Relaxed structures: HfTiO4

Biaxial strain was applied to HfTiO4 in the (001) plane. Positive strain is tensile. Indices refer to the conventional cell of the ordered crystal (C2/m). The atoms and the rest of the lattice relaxed, so that the only stress is the imposed one.

HfTiO4 (C2/m), -2.4% biaxial strain in the (001) plane, relaxed in PBEsol (VASP):
{"group": "C2/m", "cell": {"a": 10.494, "b": 3.785, "c": 7.807, "beta": 108.46}, "sites": [["Hf", "4i", 0.1311, 0, 0.6808], ["O", "4i", 0.077, 0, 0.4031], ["O", "4i", 0.0822, 0, 0.9149], ["O", "4i", 0.1548, 0.5, 0.1865], ["O", "4i", 0.189, 0.5, 0.6962], ["Ti", "4i", 0.1139, 0, 0.1744]]}

HfTiO4 (C2/m), -1.2% biaxial strain in the (001) plane, relaxed in PBEsol (VASP):
{"group": "C2/m", "cell": {"a": 10.623, "b": 3.831, "c": 7.779, "beta": 110.05}, "sites": [["Hf", "4i", 0.1321, 0, 0.6867], ["O", "4i", 0.0779, 0, 0.4069], ["O", "4i", 0.0822, 0, 0.9186], ["O", "4i", 0.154, 0.5, 0.1969], ["O", "4i", 0.187, 0.5, 0.7093], ["Ti", "4i", 0.1148, 0, 0.1797]]}

HfTiO4 (C2/m), +1.2% biaxial strain in the (001) plane, relaxed in PBEsol (VASP):
{"group": "C2/m", "cell": {"a": 10.881, "b": 3.924, "c": 7.695, "beta": 111.91}, "sites": [["Hf", "4i", 0.1348, 0, 0.6949], ["O", "4i", 0.0771, 0, 0.4102], ["O", "4i", 0.0802, 0, 0.9221], ["O", "4i", 0.1565, 0.5, 0.208], ["O", "4i", 0.1861, 0.5, 0.7205], ["Ti", "4i", 0.118, 0, 0.1876]]}

HfTiO4 (C2/m), +2.4% biaxial strain in the (001) plane, relaxed in PBEsol (VASP):
{"group": "C2/m", "cell": {"a": 11.01, "b": 3.971, "c": 7.644, "beta": 112.43}, "sites": [["Hf", "4i", 0.1361, 0, 0.6976], ["O", "4i", 0.0764, 0, 0.4107], ["O", "4i", 0.0792, 0, 0.923], ["O", "4i", 0.1585, 0.5, 0.2112], ["O", "4i", 0.1862, 0.5, 0.7229], ["Ti", "4i", 0.1201, 0, 0.1903]]}

HfTiO4 (C2/m), +2.4% biaxial strain in the (001) plane, other dimensions held, relaxed in PBEsol (VASP):
{"group": "C2/m", "cell": {"a": 11.01, "b": 3.971, "c": 7.765, "beta": 111.62}, "sites": [["Hf", "4i", 0.1347, 0, 0.6941], ["O", "4i", 0.0764, 0, 0.4094], ["O", "4i", 0.0787, 0, 0.9209], ["O", "4i", 0.1591, 0.5, 0.208], ["O", "4i", 0.1866, 0.5, 0.7201], ["Ti", "4i", 0.1186, 0, 0.1871]]}
